Computed properties of Ga4Al2In2TeSe3S4 (Cm)

Ga4Al2In2TeSe3S4 was modelled from GaAlSeS (P3m1) by making a 1 + 1 superlattice of Al and In (0001) planes (on the ordered crystal's own axes), then replacing 25% of the Se by Te in an ordered pattern.

The geometry is from rev-vdW-DF2 (VASP, 450 eV cutoff) under symmetry constraints. Single-point runs followed with G0W0@PBEsol (VASP).

Computing times, on virtual CPUs of a shared Intel Xeon server
Method | k-points | One run
rev-vdW-DF2 (VASP) | 6×6×6 | 4.3 min on 12 CPUs
r2SCAN+D3(BJ) (VASP) | 6×6×6 | 8.1 min on 8 CPUs
HSE06+D3(BJ) (VASP) | 4×4×4 | 1.9 h on 16 CPUs
G0W0@PBEsol (VASP) | 3×2×3 | 21 min on 16 CPUs
One run is the wall time to compute the 16-atom cell from scratch, at fixed geometry with those k-points, plus any analysis of its bands, orbitals and charges, which differs between methods.

The G0W0@PBEsol gap is rough, as its basis and k-mesh aren't fully converged. Spin-orbit coupling is left out of the properties listed below, though the crystal holds Te. The formation energy's elemental references include the S8 molecule.

The crystal is monoclinic (Cm). Its primitive cell in extended XYZ format, in Å:
16
Lattice="-3.8203 0 0 0 6.5967 -0.0116 -1.9101 -3.27 -16.0289" pbc="T T T"
In -1.91 3.322 -13.739
In -3.82 0.038 -13.701
Al -1.91 3.293 -5.553
Al -3.82 0.015 -5.53
S -3.82 -2.179 -12.493
S -1.91 1.141 -12.467
S -3.82 4.402 -4.632
S -1.91 1.106 -4.583
Ga -1.91 3.265 -8.035
Ga -3.82 0.053 -8.007
Ga -1.91 3.307 -0.307
Ga -3.82 0 -0.327
Te -1.91 -1.084 -9.412
Se -3.82 2.202 -9.211
Se -1.91 5.495 -1.507
Se -3.82 2.208 -1.483

Property | rev-vdW-DF2 | G0W0@PBEsol
Band gap (eV) | 0.74 | 1.58
Formation energy (eV/atom) | −0.624 | n/a
Volume per atom (Å³) | 25.26 | n/a

In rev-vdW-DF2 the gap is direct in this ordered cell; the valence edge is mainly Te p.

At 0 K, the machine-learned potential PET-OMat-S+D3(BJ) finds no imaginary vibration in a supercell of 64 atoms.